Relaxed structures: Hf2C

Films of Hf2C with (11-20) faces were cut to different thicknesses. Each has the bulk's composition, and bare surfaces. The in-plane lattice was held at the bulk's, and all atoms relaxed.

Hf2C (R-3m), relaxed in r2SCAN (VASP):
{"group": "R-3m", "cell": {"a": 3.282, "c": 15.699}, "sites": [["C", "3a", 0, 0, 0], ["Hf", "6c", 0, 0, 0.2547]]}

The (11-20) surface of Hf2C (R-3m), 4.9 Å film, relaxed in r2SCAN (VASP):
9
Lattice="5.5651 -0.0061 0 -1.9301 5.3475 0 0 0 16.2534" pbc="T T F"
Hf 0.712 1.345 6.523
Hf 2.923 3.997 6.523
C -0.965 2.674 6.584
C 0 0 8.127
Hf 3.666 1.384 8.127
Hf -0.031 3.957 8.127
Hf 0.712 1.345 9.731
C -0.965 2.674 9.669
Hf 2.923 3.997 9.731

The (11-20) surface of Hf2C (R-3m), 4.9 Å film, relaxed in PBEsol (GPAW):
9
Lattice="5.5387 -0.0031 0 -1.9181 5.3143 0 0 0 16.2534" pbc="T T F"
Hf 0.73 1.335 6.538
Hf 2.89 3.976 6.538
C -0.959 2.657 6.577
C 0 0 8.127
Hf 3.647 1.375 8.127
Hf -0.027 3.936 8.127
Hf 0.73 1.335 9.716
C -0.959 2.657 9.677
Hf 2.89 3.976 9.716

The (11-20) surface of Hf2C (R-3m), 6.5 Å film, relaxed in r2SCAN (VASP):
12
Lattice="5.5651 -0.0061 0 -1.9301 5.3475 0 0 0 17.8802" pbc="T T F"
Hf 0.718 1.378 6.5
Hf 2.917 3.964 6.5
C -0.965 2.674 6.572
C 0 0 8.076
Hf 3.724 1.382 8.154
Hf -0.089 3.959 8.154
Hf 0.876 1.286 9.726
Hf 2.759 4.056 9.726
C -0.965 2.674 9.804
C 0 0 11.308
Hf 3.882 1.29 11.38
Hf -0.247 4.051 11.38

The (11-20) surface of Hf2C (R-3m), 6.5 Å film, relaxed in PBEsol (GPAW):
12
Lattice="5.5387 -0.0031 0 -1.9181 5.3143 0 0 0 17.8802" pbc="T T F"
Hf 0.743 1.358 6.529
Hf 2.878 3.954 6.529
C -0.959 2.657 6.562
C 0 0 8.094
Hf 3.703 1.371 8.146
Hf -0.082 3.94 8.146
Hf 0.877 1.283 9.734
Hf 2.744 4.029 9.734
C -0.959 2.657 9.786
C 0 0 11.318
Hf 3.837 1.297 11.352
Hf -0.216 4.015 11.352

The (11-20) surface of Hf2C (R-3m), 8.1 Å film, relaxed in r2SCAN (VASP):
15
Lattice="5.5651 -0.0061 0 -1.9301 5.3475 0 0 0 19.5069" pbc="T T F"
Hf 0.718 1.366 6.497
Hf 2.917 3.975 6.497
C -0.965 2.674 6.567
C 0 0 8.083
Hf 3.713 1.369 8.128
Hf -0.078 3.972 8.128
Hf 0.823 1.295 9.753
C -0.965 2.674 9.753
Hf 2.812 4.047 9.753
C 0 0 11.424
Hf 3.713 1.369 11.379
Hf -0.078 3.972 11.379
C -0.965 2.674 12.94
Hf 0.718 1.366 13.01
Hf 2.917 3.975 13.01

The (11-20) surface of Hf2C (R-3m), 8.1 Å film, relaxed in PBEsol (GPAW):
15
Lattice="5.5387 -0.0031 0 -1.9181 5.3143 0 0 0 19.5069" pbc="T T F"
Hf 0.743 1.349 6.527
Hf 2.878 3.962 6.527
C -0.959 2.657 6.562
C 0 0 8.1
Hf 3.688 1.362 8.121
Hf -0.068 3.95 8.121
Hf 0.828 1.291 9.753
C -0.959 2.657 9.753
Hf 2.793 4.02 9.753
C 0 0 11.407
Hf 3.688 1.362 11.386
Hf -0.068 3.95 11.386
C -0.959 2.657 12.945
Hf 0.743 1.349 12.98
Hf 2.878 3.962 12.98
